Relaxed structures from a DFT study of interstitial F in MgO (Fm-3m)

They can include metastable forms and reference structures, such as a clean host or a free molecule. Learned potentials proposed many of the starting structures, and made any amorphous part.

A periodic cell (FMg80O80, charge +2, atomic moments summing to 0.9 μB), relaxed in r2SCAN:
161
Lattice="-4.204 8.408 8.408 -8.408 8.408 -4.204 -4.204 -8.408 8.408" pbc="T T T"
O -4.202 4.201 -2.099
Mg -8.424 6.288 -2.103
O -6.312 6.276 -2.102
O -8.409 8.406 -2.103
O -4.21 2.11 0.007
Mg -2.119 2.105 -0.004
Mg -8.408 4.202 -0.007
O -6.31 4.202 0.004
Mg -4.208 4.2 0.001
O -8.409 6.305 -0.004
Mg -6.311 6.286 0.007
Mg -8.415 8.4 -0.001
Mg -6.306 0.001 2.106
O -4.212 -0.003 2.105
Mg -2.12 -0.016 2.101
O -10.5 2.11 2.101
Mg -8.398 2.092 2.078
O -6.313 2.103 2.109
Mg -4.21 2.102 2.104
O -2.129 2.096 2.106
Mg -10.516 4.211 2.077
O -8.409 4.202 2.095
Mg -6.291 4.205 2.088
O -4.207 4.206 2.105
O -10.502 6.299 2.108
Mg -8.404 6.32 2.084
O -6.308 6.306 2.104
Mg -10.503 8.405 2.099
O -8.402 8.413 2.096
Mg -6.308 8.399 2.114
O -10.497 10.503 2.098
Mg -8.416 10.511 2.11
Mg -10.499 12.612 2.106
Mg -10.511 2.098 4.125
Mg -8.395 4.216 4.096
Mg -6.303 -2.112 4.207
O -4.203 -2.105 4.207
Mg -2.104 -2.105 4.202
O -10.503 0.017 4.23
Mg -8.406 -0.042 4.182
O -6.31 -0.004 4.217
Mg -4.197 -0.007 4.203
O -2.1 -0.005 4.201
O -12.592 2.106 4.231
O -8.417 2.097 4.246
Mg -6.279 2.094 4.189
O -4.201 2.1 4.21
Mg -2.114 2.094 4.213
O -10.51 4.195 4.244
O -6.295 4.199 4.204
Mg -4.174 4.207 4.188
O -2.101 4.201 4.202
O -12.609 6.302 4.215
Mg -10.513 6.336 4.19
O -8.412 6.32 4.201
Mg -6.294 6.32 4.21
O -4.2 6.309 4.207
Mg -12.606 8.412 4.203
O -10.504 8.416 4.205
Mg -8.402 8.445 4.187
O -6.304 8.416 4.206
O -12.607 10.512 4.202
Mg -10.504 10.516 4.206
O -8.403 10.519 4.2
Mg -12.581 12.611 4.221
O -10.502 12.609 4.205
O -12.606 14.711 4.206
O -8.015 4.6 6.218
Mg -6.307 -4.207 6.303
O -4.194 -4.209 6.315
Mg -8.399 -2.138 6.306
O -6.296 -2.115 6.312
Mg -4.192 -2.112 6.306
Mg -10.537 -0.131 6.307
O -8.424 -0.06 6.308
Mg -6.249 -0.06 6.308
O -4.19 -0.012 6.309
Mg -8.238 1.858 6.308
F -10.631 1.979 6.315
Mg -12.738 2.075 6.306
O -6.276 2.102 6.306
Mg -4.165 2.077 6.309
O -12.666 4.189 6.309
Mg -6.099 4.204 6.308
O -4.147 4.203 6.307
Mg -10.749 4.376 6.306
O -10.508 6.339 6.307
O -6.27 6.345 6.305
Mg -4.175 6.335 6.308
Mg -12.668 6.365 6.306
Mg -8.408 6.517 6.306
O -12.623 8.423 6.301
Mg -6.277 8.44 6.306
Mg -10.533 8.452 6.307
O -8.408 8.47 6.309
Mg -12.614 10.517 6.31
O -10.517 10.52 6.305
Mg -8.41 10.53 6.307
O -12.618 12.609 6.302
Mg -10.508 12.603 6.31
O -8.975 3.635 6.387
O -6.312 -4.207 8.409
Mg -4.239 -4.204 8.389
O -8.415 -2.112 8.412
Mg -6.313 -2.11 8.41
O -10.509 0.012 8.387
Mg -8.409 -0.045 8.434
O -6.309 -0.002 8.398
O -12.596 2.102 8.384
O -8.421 2.079 8.391
Mg -6.28 2.094 8.422
Mg -12.652 4.205 8.432
O -10.53 4.194 8.39
O -6.316 4.194 8.394
O -12.611 6.306 8.396
Mg -10.518 6.337 8.425
O -8.419 6.299 8.394
Mg -6.301 6.313 8.398
Mg -12.617 8.418 8.407
O -10.512 8.417 8.409
Mg -8.412 8.441 8.429
O -6.309 8.414 8.41
Mg -4.206 8.404 8.41
Mg -14.711 10.511 8.405
O -12.613 10.512 8.407
Mg -10.511 10.517 8.405
Mg -10.521 2.091 8.499
Mg -8.409 4.205 8.513
Mg -6.333 -4.195 10.507
Mg -8.41 -2.104 10.517
O -6.316 -2.093 10.509
O -8.416 0.002 10.509
Mg -6.316 0.009 10.512
O -10.507 2.105 10.518
Mg -8.403 2.09 10.541
O -6.314 2.107 10.502
O -12.609 4.201 10.507
Mg -10.524 4.212 10.54
O -8.415 4.199 10.516
Mg -6.298 4.204 10.525
O -14.704 6.314 10.512
Mg -12.613 6.304 10.507
O -10.51 6.303 10.508
Mg -8.411 6.316 10.526
O -6.315 6.299 10.501
Mg -14.709 8.405 10.5
O -12.612 8.41 10.513
Mg -6.31 -2.095 12.614
Mg -8.403 0.005 12.617
O -6.305 0.004 12.61
Mg -10.507 2.106 12.622
O -8.403 2.105 12.615
Mg -12.611 4.2 12.618
O -10.508 4.203 12.615
Mg -8.409 4.204 12.617
O -6.307 4.204 12.611
Mg -14.71 6.288 12.604
O -12.611 6.295 12.609
O -8.388 0.018 14.723
O -10.5 2.111 14.723
Mg -8.409 2.105 14.705

A periodic cell (FMg39O39, charge +1), relaxed in r2SCAN:
79
Lattice="-6.306 4.204 6.306 -6.306 -6.306 4.204 6.306 4.204 6.306" pbc="T T T"
Mg -0.04 0.037 0.056
O -0.046 0.012 2.139
O -2.148 -2.096 2.162
Mg -2.129 0.003 2.153
Mg -4.287 -4.189 4.2
O -4.252 -2.098 4.249
Mg -2.149 -2.079 4.237
Mg -4.229 -0.004 4.244
O -2.142 0.011 4.248
Mg -0.052 -0.002 4.244
O -4.207 2.117 4.247
Mg -2.123 2.11 4.26
O -0.064 2.106 4.25
Mg 1.94 2.115 4.273
Mg -6.358 -4.19 6.337
O -6.354 -2.087 6.347
Mg -4.274 -2.067 6.347
O -2.187 -2.089 6.343
O -4.248 0.024 6.345
Mg -2.142 0.014 6.335
O -0.045 -0.002 6.343
O -4.251 4.217 6.346
Mg -2.144 4.205 6.333
O -0.052 4.208 6.321
Mg 2.058 4.225 6.35
O 4.168 4.189 6.328
O -4.298 -4.195 6.361
Mg -6.349 -0.001 6.358
O -6.372 2.124 6.384
Mg -4.202 2.114 6.388
O -2.142 2.115 6.352
Mg -0.057 2.117 6.364
O 2.046 2.115 6.351
O -8.449 -2.086 8.439
Mg -6.359 -2.102 8.434
O -4.238 -2.11 8.441
Mg -2.138 -2.019 8.437
Mg -8.471 0.007 8.434
O -6.35 0.007 8.405
Mg -4.226 0.014 8.43
O -2.13 0.02 8.431
Mg -0.039 0.021 8.434
Mg -6.342 2.125 8.45
Mg -2.141 2.114 8.45
O -2.187 4.216 8.447
O -4.247 2.112 8.451
O -0.047 2.133 8.454
Mg 2.042 2.124 8.458
Mg -4.272 4.193 8.456
Mg -0.045 4.235 8.452
O 2.088 4.207 8.459
Mg -6.345 0.008 10.375
O -8.456 0.01 10.523
O -4.195 0.007 10.5
Mg -2.122 0.012 10.524
O -0.043 0.016 10.538
O -6.357 2.121 10.526
Mg -2.142 4.146 10.539
Mg -4.251 2.098 10.554
O -2.138 2.109 10.551
Mg -0.039 2.113 10.552
O -4.238 4.234 10.55
O -0.038 4.218 10.59
F -2.315 6.318 10.682
Mg 0.137 6.321 10.765
O -5.944 0.015 12.253
Mg -8.675 0.013 12.497
Mg -4.066 0.01 12.646
O -2.097 0.007 12.643
Mg -4.254 4.214 12.646
O -2.145 4.246 12.631
Mg -6.35 2.097 12.651
O -4.216 2.125 12.655
Mg -2.13 2.126 12.651
Mg -2.179 6.321 12.768
O -6.969 0.01 13.272
Mg -4.229 2.129 14.745
O -4.252 4.222 14.745
O -6.342 2.115 14.787

A periodic cell (FMg39O39, charge +2, net moment 1 μB), relaxed in HSE06:
79
Lattice="-6.306 4.204 6.306 -6.306 -6.306 4.204 6.306 4.204 6.306" pbc="T T T"
O -2.127 -2.136 2.08
Mg -2.134 -0.027 2.1
O -0.025 -0.026 2.103
Mg -4.234 -4.227 4.121
Mg -2.113 -2.117 4.063
O -4.223 -2.141 4.244
Mg -4.227 -0.008 4.194
O -2.129 -0.02 4.204
Mg -0.02 -0.019 4.209
O -4.225 2.09 4.209
Mg -2.133 2.098 4.189
O -0.012 2.09 4.184
Mg 2.074 2.076 4.285
O -1.754 -1.757 6.238
Mg -6.447 -4.255 6.31
F -4.344 -4.335 6.309
O -6.389 -2.142 6.303
Mg -4.477 -1.962 6.305
Mg -6.374 0.025 6.298
O -4.222 -0.002 6.302
O 0.015 0.011 6.297
Mg -2.124 0.181 6.298
O -6.336 2.092 6.304
Mg -4.247 2.096 6.297
O -2.124 2.131 6.299
Mg -0.005 2.095 6.305
O 2.09 2.097 6.314
Mg -6.32 4.188 6.316
O -4.228 4.202 6.33
Mg -2.125 4.173 6.293
O -0.022 4.186 6.317
Mg 2.068 4.192 6.321
O 4.18 4.184 6.33
O -2.672 -2.671 6.36
O -8.434 -2.12 8.414
Mg -6.357 -2.123 8.431
O -4.237 -2.137 8.381
Mg -8.425 -0.041 8.39
O -6.335 -0.027 8.397
Mg -4.229 -0.018 8.416
O -2.125 -0.041 8.392
Mg -0.022 -0.028 8.389
Mg -6.326 2.069 8.4
O -4.229 2.055 8.4
Mg -2.118 2.071 8.418
O -0.019 2.069 8.408
Mg 2.071 2.075 8.395
Mg -4.254 4.066 8.413
O -2.142 4.127 8.413
Mg 0.023 4.134 8.414
O 2.082 4.167 8.415
Mg -2.121 -2.124 8.55
Mg -6.311 -0.022 10.495
O -4.224 -0.031 10.508
Mg -2.135 -0.012 10.511
O -0.015 -0.025 10.53
O -6.321 2.073 10.506
Mg -4.206 2.066 10.496
O -2.126 2.069 10.502
Mg -0.048 2.069 10.488
O -4.221 4.194 10.485
Mg -2.129 4.154 10.53
O -0.026 4.177 10.508
O -2.135 6.278 10.482
Mg -0.006 6.287 10.519
O -8.444 -0.016 10.551
Mg -8.261 -0.268 12.613
O -6.302 -0.016 12.613
Mg -4.207 -0.043 12.614
O -2.147 -0.031 12.611
Mg -6.121 2.079 12.606
O -4.174 2.084 12.607
Mg -2.136 2.085 12.61
Mg -4.208 4.202 12.608
O -2.127 4.191 12.606
Mg -2.123 6.282 12.621
O -6.335 2.078 14.7
Mg -4.208 2.079 14.726
O -4.216 4.182 14.704

A periodic cell (FMg39O39, charge +1), relaxed in HSE06:
79
Lattice="-6.306 4.204 6.306 -6.306 -6.306 4.204 6.306 4.204 6.306" pbc="T T T"
O -2.127 -2.135 2.083
Mg -2.135 -0.016 2.086
O -0.015 -0.018 2.086
Mg -4.227 -4.225 4.123
Mg -2.107 -2.113 4.075
O -2.124 0.041 4.136
O -4.221 -2.145 4.234
Mg -4.215 -0.011 4.193
Mg -0.021 -0.02 4.194
O -4.235 2.092 4.206
Mg -2.135 2.094 4.186
O -0.011 2.086 4.177
Mg 2.076 2.081 4.309
O -1.762 -1.761 5.943
F -4.349 -4.347 6.3
Mg -6.445 -4.247 6.304
O -6.353 -2.148 6.301
Mg -4.391 -2.002 6.314
Mg -6.358 0.001 6.303
O -4.224 -0.013 6.301
O 0.037 0.04 6.29
Mg -2.105 0.118 6.282
O -6.325 2.084 6.309
Mg -4.236 2.081 6.293
O -2.124 2.109 6.298
Mg -0.011 2.096 6.307
O 2.084 2.091 6.332
O -4.228 4.2 6.325
Mg -2.128 4.173 6.3
O -0.044 4.187 6.333
Mg 2.056 4.192 6.327
O 4.18 4.184 6.323
O -2.614 -2.616 6.678
O -8.434 -2.127 8.415
Mg -6.35 -2.127 8.436
Mg -8.425 -0.042 8.396
O -6.339 -0.029 8.399
Mg -4.231 -0.033 8.417
O -2.126 -0.042 8.388
Mg -0.029 -0.03 8.381
Mg -6.316 2.067 8.393
O -4.21 2.051 8.386
Mg -2.117 2.073 8.409
O -0.025 2.073 8.414
Mg 2.069 2.077 8.398
Mg -4.247 4.064 8.411
O -2.147 4.163 8.414
Mg 0.003 4.152 8.417
O 2.073 4.173 8.412
O -4.307 -2.137 8.466
Mg -2.141 -2.143 8.521
O -6.263 2.079 10.443
O -8.447 -0.021 10.544
Mg -6.315 -0.011 10.499
O -4.222 -0.026 10.512
Mg -2.135 -0.015 10.501
O -0.01 -0.024 10.521
Mg -4.21 2.07 10.493
O -2.123 2.074 10.5
Mg -0.034 2.072 10.495
O -4.222 4.197 10.483
Mg -2.129 4.159 10.535
O -0.018 4.17 10.512
Mg -0.024 6.282 10.524
O -2.136 6.204 10.572
Mg -8.298 -0.184 12.623
O -6.311 -0.017 12.617
Mg -4.219 -0.031 12.612
O -2.147 -0.011 12.594
Mg -6.187 2.102 12.591
O -4.199 2.086 12.607
Mg -2.137 2.084 12.61
Mg -4.213 4.196 12.613
O -2.127 4.165 12.624
Mg -2.121 6.268 12.632
Mg -0.019 8.388 12.612
O -6.342 2.077 14.699
Mg -4.221 2.075 14.717
O -4.221 4.177 14.71

A periodic cell (FMg39O39, net moment 1 μB), relaxed in HSE06:
79
Lattice="-6.306 4.204 6.306 -6.306 -6.306 4.204 6.306 4.204 6.306" pbc="T T T"
O -2.106 -2.127 2.108
Mg -2.101 0 2.101
O 0.016 -0.011 2.1
F -3.586 1.49 3.596
Mg -4.194 -4.201 4.208
O -4.198 -2.146 4.199
Mg -2.065 -2.137 4.198
Mg -4.204 -0.17 4.202
O -1.986 -0.116 4.221
Mg 0.034 -0.044 4.194
Mg -1.925 2.1 4.198
O 0.05 2.095 4.19
Mg 2.113 2.088 4.19
O -4.682 2.568 4.665
Mg -6.272 -4.218 6.262
O -4.19 -4.199 6.311
O -6.281 -2.097 6.292
Mg -4.192 -2.121 6.31
O -2.099 -2.131 6.299
Mg -6.303 0.006 6.295
O -4.192 0.002 6.276
Mg -2.081 -0.021 6.277
O 0.027 -0.008 6.295
O -2.1 2.091 6.273
Mg 0.025 2.087 6.301
O 2.111 2.066 6.27
Mg -2.106 4.195 6.295
Mg 2.113 4.163 6.271
O -6.387 2.085 6.381
Mg -4.2 2.098 6.441
O 2.08 4.092 8.296
O -8.406 -2.129 8.389
Mg -6.283 -2.098 8.388
O -4.196 -2.106 8.392
Mg -2.113 -2.088 8.396
Mg -8.385 -0.004 8.389
O -6.295 -0.018 8.396
Mg -4.197 -0.014 8.396
O -2.116 0.014 8.38
Mg -0.013 0.007 8.389
Mg -6.324 2.098 8.418
O -4.194 2.095 8.424
Mg -2.084 2.097 8.399
O -0.002 2.084 8.39
Mg 2.112 2.072 8.374
Mg -4.198 4.218 8.413
O -2.084 4.194 8.402
Mg 0.019 4.182 8.383
O -6.308 -2.119 10.479
O -2.103 -2.114 10.489
O -8.388 -0.014 10.495
Mg -6.304 -0.023 10.485
O -4.192 -0.019 10.463
Mg -2.063 -0.017 10.472
O 0.028 0.002 10.474
O -6.268 2.056 10.509
Mg -4.189 2.091 10.489
O -2.091 2.099 10.486
Mg -0.004 2.078 10.497
O -4.189 4.181 10.496
Mg -2.099 4.176 10.498
O 0.025 4.199 10.495
O -2.128 6.285 10.496
Mg -0.15 6.295 10.501
O -10.492 -2.028 10.583
Mg -4.202 -0.008 12.442
O -1.987 0.017 12.497
Mg -8.408 -0.016 12.588
O -6.281 -0.021 12.609
Mg -6.3 2.089 12.618
O -4.189 2.068 12.607
Mg -2.078 2.075 12.589
Mg -4.191 4.193 12.58
O -2.1 4.177 12.596
Mg -2.115 6.299 12.628
Mg 0.008 8.393 12.597
O -6.387 2.176 14.695
Mg -4.197 2.24 14.702
O -4.186 4.22 14.691

A periodic cell (FMg39O39, charge -1), relaxed in HSE06:
79
Lattice="-6.306 4.204 6.306 -6.306 -6.306 4.204 6.306 4.204 6.306" pbc="T T T"
O -2.108 -2.113 2.11
Mg -2.071 -0.032 2.081
O 0.005 -0.002 2.105
F -3.159 1.048 3.162
Mg -6.303 -6.297 4.203
Mg -4.197 -4.19 4.205
O -4.204 -2.101 4.206
Mg -2.075 -2.132 4.23
Mg -4.245 -0.033 4.232
Mg 0.034 -0.031 4.229
Mg -2.067 2.134 4.224
O 0.004 2.103 4.195
Mg 2.098 2.091 4.197
O -1.885 -0.213 4.404
O -4.421 2.316 4.407
Mg -6.278 -4.178 6.275
O -4.201 -4.195 6.315
Mg -4.189 -2.094 6.311
O -6.253 -2.047 6.298
Mg -6.304 0.018 6.308
O -4.201 0.008 6.308
Mg -2.077 -0.024 6.327
O 0.049 -0.009 6.347
O 2.105 2.047 6.252
Mg -4.233 2.131 6.327
O -2.106 2.104 6.298
Mg 0.005 2.09 6.302
Mg 2.076 4.174 6.277
O 4.2 4.198 6.307
O -2.106 -2.155 6.356
O -6.362 2.105 6.361
O 1.893 3.994 8.199
O -8.414 -2.095 8.395
Mg -6.311 -2.099 8.386
O -4.208 -2.105 8.409
Mg -2.112 -2.105 8.42
Mg -8.404 -0.002 8.406
O -6.306 -0.002 8.405
Mg -4.208 0 8.404
O -2.123 -0.001 8.405
Mg -0.002 -0.002 8.405
Mg -6.311 2.097 8.425
O -4.207 2.104 8.4
Mg -2.112 2.103 8.389
O -0.052 2.056 8.397
Mg 2.075 2.072 8.383
Mg -4.208 4.213 8.409
O -2.107 4.213 8.395
Mg -0.03 4.174 8.376
Mg -8.424 -2.096 10.497
O -6.36 -2.108 10.45
O -8.405 0.002 10.51
Mg -6.3 -0.021 10.504
O -4.198 -0.012 10.5
Mg -2.077 0.019 10.482
O 0.048 0.008 10.464
O -6.251 2.041 10.511
Mg -4.19 2.09 10.5
O -2.107 2.15 10.455
Mg -0.009 2.1 10.497
O -4.199 4.193 10.496
Mg -2.098 4.206 10.498
O -0.005 4.208 10.508
O -2.108 6.293 10.517
Mg -0.033 6.335 10.536
O -10.507 -2.048 10.559
O -1.898 0.202 12.408
Mg -8.405 -0.006 12.619
O -6.312 -0.008 12.608
Mg -4.237 0.025 12.583
Mg -6.311 2.1 12.619
O -4.201 2.099 12.604
Mg -2.076 2.127 12.58
Mg -4.197 4.188 12.606
O -2.101 4.198 12.607
Mg -2.118 6.298 12.62
O -6.361 2.147 14.719
Mg -4.233 2.132 14.734
O -4.186 4.203 14.712

A periodic cell (FMg39O39, charge +3, net moment 2 μB), relaxed in DD-RSH-CAM:
79
Lattice="-6.306 4.204 6.306 -6.306 -6.306 4.204 6.306 4.204 6.306" pbc="T T T"
Mg -0.012 -0.014 0.028
O -2.128 -2.14 2.063
Mg -2.131 -0.025 2.092
O -0.025 -0.03 2.115
Mg -2.116 -2.135 3.987
Mg -4.244 -4.24 4.119
O -2.126 -0.068 4.242
Mg -4.229 -0.007 4.205
Mg -0.013 -0.02 4.215
O -4.222 2.088 4.208
Mg -2.134 2.116 4.196
O -0.016 2.087 4.184
O -4.196 -2.158 4.285
Mg 2.062 2.074 4.28
Mg -6.449 -4.256 6.315
F -4.331 -4.318 6.31
O -2.63 -2.628 6.311
O -6.397 -2.139 6.304
Mg -4.507 -1.954 6.312
O -1.769 -1.768 6.277
Mg -6.386 0.033 6.292
O -4.222 -0.005 6.303
O 0.005 0.004 6.298
Mg -2.128 0.211 6.304
O -6.342 2.098 6.289
Mg -4.252 2.101 6.293
O -2.123 2.132 6.302
Mg 0 2.1 6.301
O 2.094 2.101 6.299
O -4.236 4.204 6.329
Mg -2.129 4.158 6.296
O -0.016 4.191 6.313
Mg 2.063 4.192 6.344
O 4.176 4.184 6.348
O -4.203 -2.14 8.34
O -8.435 -2.107 8.421
Mg -6.372 -2.124 8.431
O -2.126 -0.056 8.371
Mg -8.429 -0.045 8.364
O -6.34 -0.028 8.402
Mg -4.235 -0.008 8.411
Mg -0.019 -0.024 8.384
Mg -6.323 2.065 8.384
O -4.236 2.056 8.404
Mg -2.116 2.083 8.419
O -0.009 2.063 8.414
Mg 2.068 2.068 8.37
Mg -4.255 4.066 8.418
O -2.138 4.125 8.412
Mg 0.034 4.121 8.419
O 2.089 4.157 8.431
Mg -2.119 -2.108 8.626
O -2.149 6.328 10.427
Mg -6.299 -0.027 10.499
O -4.219 -0.035 10.502
Mg -2.133 -0.008 10.53
O -0.014 -0.028 10.529
O -6.356 2.07 10.534
Mg -4.197 2.063 10.496
O -2.13 2.06 10.497
Mg -0.066 2.062 10.492
Mg -2.131 4.138 10.521
O -4.218 4.195 10.485
O -0.027 4.177 10.508
Mg 0.001 6.289 10.51
O -8.45 0 10.582
Mg -8.25 -0.293 12.609
O -6.304 -0.013 12.612
Mg -4.201 -0.047 12.618
O -2.145 -0.041 12.627
Mg -6.087 2.08 12.605
O -4.165 2.083 12.605
Mg -2.137 2.084 12.609
Mg -4.208 4.204 12.605
O -2.132 4.202 12.587
Mg -2.124 6.281 12.633
O -6.362 2.082 14.674
Mg -4.195 2.078 14.725
O -4.216 4.182 14.708

A periodic cell (FMg39O39, charge +2, net moment 1 μB), relaxed in DD-RSH-CAM:
79
Lattice="-6.306 4.204 6.306 -6.306 -6.306 4.204 6.306 4.204 6.306" pbc="T T T"
O -2.127 -2.135 2.08
Mg -2.132 -0.023 2.094
O -0.021 -0.025 2.105
Mg -2.112 -2.118 4.044
Mg -4.232 -4.228 4.115
O -4.223 -2.143 4.244
Mg -4.226 -0.009 4.194
O -2.128 -0.024 4.202
Mg -0.018 -0.02 4.207
O -4.226 2.088 4.207
Mg -2.134 2.099 4.19
O -0.011 2.087 4.182
Mg 2.073 2.077 4.291
O -1.764 -1.768 6.246
Mg -6.448 -4.255 6.308
F -4.347 -4.339 6.309
O -2.667 -2.665 6.348
O -6.384 -2.141 6.304
Mg -4.481 -1.959 6.306
Mg -6.379 0.027 6.3
O -4.22 -0.007 6.302
O 0.008 0.008 6.297
Mg -2.123 0.183 6.296
O -6.335 2.091 6.3
Mg -4.247 2.095 6.296
O -2.124 2.124 6.301
Mg -0.006 2.095 6.306
O 2.088 2.095 6.31
Mg -6.317 4.189 6.321
O -4.228 4.202 6.329
Mg -2.125 4.167 6.29
O -0.022 4.186 6.317
Mg 2.066 4.193 6.326
O 4.179 4.184 6.331
O -8.433 -2.119 8.414
Mg -6.357 -2.126 8.433
O -4.234 -2.137 8.38
Mg -8.427 -0.042 8.386
O -6.337 -0.029 8.399
Mg -4.231 -0.016 8.417
O -2.127 -0.038 8.392
Mg -0.024 -0.027 8.39
Mg -6.323 2.067 8.396
O -4.228 2.056 8.4
Mg -2.117 2.077 8.42
O -0.018 2.069 8.409
Mg 2.071 2.073 8.389
Mg -4.253 4.065 8.413
O -2.14 4.134 8.412
Mg 0.027 4.13 8.415
O 2.083 4.167 8.418
Mg -2.119 -2.119 8.571
Mg -6.308 -0.022 10.494
O -4.223 -0.029 10.506
Mg -2.133 -0.009 10.516
O -0.011 -0.023 10.529
O -6.325 2.074 10.506
Mg -4.208 2.067 10.495
O -2.128 2.071 10.502
Mg -0.05 2.069 10.489
O -4.221 4.196 10.486
Mg -2.129 4.156 10.529
O -0.025 4.178 10.51
O -2.137 6.284 10.482
Mg -0.006 6.289 10.52
O -8.442 -0.019 10.552
Mg -8.256 -0.27 12.615
O -6.306 -0.013 12.613
Mg -4.206 -0.043 12.612
O -2.145 -0.029 12.614
Mg -6.117 2.083 12.606
O -4.176 2.083 12.606
Mg -2.136 2.086 12.61
Mg -4.21 4.201 12.612
O -2.13 4.191 12.603
Mg -2.123 6.28 12.627
O -6.337 2.079 14.702
Mg -4.207 2.076 14.725
O -4.219 4.179 14.706

A periodic cell (FMg39O39, charge +1), relaxed in DD-RSH-CAM:
79
Lattice="-6.306 4.204 6.306 -6.306 -6.306 4.204 6.306 4.204 6.306" pbc="T T T"
O -2.127 -2.134 2.084
Mg -2.133 -0.016 2.086
O -0.015 -0.016 2.086
Mg -4.226 -4.222 4.117
Mg -2.108 -2.113 4.075
O -2.122 0.042 4.135
O -4.223 -2.143 4.233
Mg -4.215 -0.01 4.193
Mg -0.017 -0.016 4.19
O -4.233 2.091 4.205
Mg -2.133 2.093 4.186
O -0.01 2.085 4.179
Mg 2.074 2.077 4.316
O -1.769 -1.771 5.946
F -4.355 -4.352 6.302
Mg -6.439 -4.246 6.302
O -6.349 -2.146 6.301
Mg -4.388 -1.997 6.315
Mg -6.357 0.003 6.303
O -4.223 -0.012 6.302
O 0.037 0.04 6.291
Mg -2.1 0.112 6.28
O -6.323 2.083 6.307
Mg -4.234 2.082 6.294
O -2.122 2.104 6.301
Mg -0.012 2.094 6.31
O 2.084 2.089 6.332
O -4.228 4.201 6.321
Mg -2.127 4.173 6.301
O -0.042 4.187 6.332
Mg 2.055 4.194 6.328
O 4.179 4.183 6.322
O -2.606 -2.606 6.671
O -8.435 -2.127 8.413
Mg -6.348 -2.13 8.436
Mg -8.425 -0.042 8.396
O -6.338 -0.029 8.4
Mg -4.23 -0.032 8.417
O -2.127 -0.044 8.389
Mg -0.032 -0.033 8.383
Mg -6.317 2.068 8.392
O -4.211 2.056 8.386
Mg -2.119 2.072 8.411
O -0.026 2.072 8.415
Mg 2.069 2.077 8.398
Mg -4.246 4.07 8.409
O -2.146 4.164 8.412
Mg 0.003 4.151 8.417
O 2.073 4.175 8.413
Mg -2.147 -2.15 8.521
O -4.308 -2.14 8.469
O -6.263 2.082 10.441
O -8.447 -0.021 10.543
Mg -6.317 -0.009 10.499
O -4.223 -0.024 10.511
Mg -2.135 -0.017 10.501
O -0.01 -0.023 10.52
Mg -4.213 2.071 10.492
O -2.126 2.073 10.501
Mg -0.034 2.072 10.496
O -4.222 4.197 10.486
Mg -2.13 4.161 10.533
O -0.017 4.172 10.513
Mg -0.023 6.282 10.523
O -2.138 6.204 10.573
Mg -8.297 -0.181 12.625
O -6.314 -0.017 12.616
Mg -4.22 -0.03 12.611
O -2.143 -0.01 12.594
Mg -6.192 2.105 12.59
O -4.202 2.085 12.607
Mg -2.136 2.084 12.609
Mg -4.215 4.194 12.616
O -2.126 4.164 12.624
Mg -2.119 6.268 12.632
Mg -0.018 8.39 12.615
O -6.343 2.075 14.7
Mg -4.222 2.072 14.717
O -4.222 4.176 14.71

A periodic cell (FMg39O39, net moment 1 μB), relaxed in DD-RSH-CAM:
79
Lattice="-6.306 4.204 6.306 -6.306 -6.306 4.204 6.306 4.204 6.306" pbc="T T T"
O -2.105 -2.13 2.106
Mg -2.1 -0.002 2.101
O 0.016 -0.011 2.1
F -3.587 1.49 3.596
Mg -4.195 -4.199 4.21
O -4.198 -2.14 4.198
Mg -2.062 -2.136 4.198
Mg -4.194 -0.166 4.193
O -1.981 -0.122 4.22
Mg 0.032 -0.048 4.193
Mg -1.931 2.091 4.19
O 0.042 2.095 4.19
Mg 2.112 2.087 4.19
O -4.693 2.581 4.677
Mg -6.274 -4.217 6.261
O -4.192 -4.197 6.312
O -6.28 -2.096 6.293
Mg -4.193 -2.12 6.31
O -2.098 -2.132 6.3
Mg -6.302 0.006 6.295
O -4.192 0.004 6.274
Mg -2.08 -0.022 6.274
O 0.027 -0.009 6.295
O -2.104 2.091 6.27
Mg 0.024 2.087 6.299
O 2.111 2.065 6.267
Mg -2.105 4.195 6.295
Mg 2.115 4.161 6.273
O -6.389 2.087 6.383
Mg -4.201 2.098 6.449
O 2.081 4.085 8.29
O -8.409 -2.132 8.389
Mg -6.284 -2.099 8.389
O -4.196 -2.105 8.393
Mg -2.112 -2.086 8.395
Mg -8.384 -0.003 8.389
O -6.295 -0.02 8.397
Mg -4.196 -0.015 8.401
O -2.117 0.015 8.383
Mg -0.016 0.006 8.389
Mg -6.326 2.098 8.415
O -4.193 2.094 8.422
Mg -2.082 2.097 8.4
O -0.003 2.083 8.388
Mg 2.113 2.071 8.371
Mg -4.2 4.221 8.411
O -2.084 4.194 8.401
Mg 0.022 4.18 8.381
O -6.307 -2.118 10.479
O -2.103 -2.112 10.488
O -8.387 -0.013 10.496
Mg -6.303 -0.022 10.486
O -4.192 -0.019 10.47
Mg -2.062 -0.015 10.476
O 0.028 0.006 10.474
O -6.268 2.054 10.506
Mg -4.191 2.09 10.487
O -2.091 2.102 10.485
Mg -0.002 2.08 10.497
O -4.19 4.18 10.495
Mg -2.101 4.175 10.496
O 0.028 4.202 10.494
O -2.126 6.284 10.495
Mg -0.156 6.295 10.501
O -10.494 -2.024 10.585
Mg -4.192 -0.017 12.448
O -1.982 0.016 12.492
Mg -8.409 -0.016 12.588
O -6.277 -0.022 12.612
Mg -6.298 2.088 12.619
O -4.188 2.066 12.61
Mg -2.076 2.073 12.587
Mg -4.191 4.195 12.578
O -2.099 4.176 12.595
Mg -2.113 6.299 12.629
Mg 0.003 8.399 12.602
O -6.389 2.179 14.698
Mg -4.197 2.248 14.702
O -4.185 4.218 14.691
